Relaxed structures: Ba4Al6O12Te

In Ba4Al6O12Te, every Te atom was replaced by S or Se. Each began in the structure of Ba4Al6O12Te, and the atoms and the lattice relaxed within its symmetry.

Ba4Al6O12Te (I-43m), relaxed in r2SCAN (VASP):
{"group": "I-43m", "cell": {"a": 9.605}, "sites": [["Al", "12d", 0, 0.25, 0.5], ["Ba", "8c", 0.2113, 0.2113, 0.7887], ["O", "24g", 0.0149, 0.3455, 0.3455], ["Te", "2a", 0, 0, 0]]}

Ba4Al6O12Te (I-43m), relaxed in PBEsol (Quantum ESPRESSO):
{"group": "I-43m", "cell": {"a": 9.585}, "sites": [["Al", "12d", 0, 0.25, 0.5], ["Ba", "8c", 0.2093, 0.2093, 0.7907], ["O", "24g", 0.0177, 0.3443, 0.3443], ["Te", "2a", 0, 0, 0]]}

Ba4Al6O12S (I-43m), relaxed in PBEsol (Quantum ESPRESSO):
{"group": "I-43m", "cell": {"a": 9.485}, "sites": [["Al", "12d", 0, 0.25, 0.5], ["Ba", "8c", 0.1889, 0.1889, 0.8111], ["O", "24g", 0.0328, 0.3452, 0.3452], ["S", "2a", 0, 0, 0]]}

Ba4Al6O12S (I-43m), relaxed in HSE06 (VASP):
{"group": "I-43m", "cell": {"a": 9.498}, "sites": [["Al", "12d", 0, 0.25, 0.5], ["Ba", "8c", 0.1895, 0.1895, 0.8105], ["O", "24g", 0.0311, 0.3459, 0.3459], ["S", "2a", 0, 0, 0]]}

Ba4Al6O12Se (I-43m), relaxed in PBEsol (Quantum ESPRESSO):
{"group": "I-43m", "cell": {"a": 9.524}, "sites": [["Al", "12d", 0, 0.25, 0.5], ["Ba", "8c", 0.1957, 0.1957, 0.8043], ["O", "24g", 0.0275, 0.3447, 0.3447], ["Se", "2a", 0, 0, 0]]}

Ba4Al6O12Se (I-43m), relaxed in HSE06 (VASP):
{"group": "I-43m", "cell": {"a": 9.537}, "sites": [["Al", "12d", 0, 0.25, 0.5], ["Ba", "8c", 0.1965, 0.1965, 0.8035], ["O", "24g", 0.0256, 0.3455, 0.3455], ["Se", "2a", 0, 0, 0]]}
